Relaxed structures: BaAlBO3F2

In BaAlBO3F2, every B atom was replaced by P, Ga or As. Each began in the structure of BaAlBO3F2, and the atoms and the lattice relaxed within its symmetry.

BaAlPO3F2 (P-62c), held on the lattice of BaAlBO3F2, relaxed in PBEsol (VASP):
{"group": "P-62c", "cell": {"a": 4.873, "c": 9.275}, "sites": [["Al", "2d", "1/3", "2/3", 0.75], ["Ba", "2a", 0, 0, 0], ["F", "4f", "1/3", "2/3", 0.5524], ["O", "6h", 0.0106, 0.7049, 0.25], ["P", "2c", "1/3", "2/3", 0.25]]}
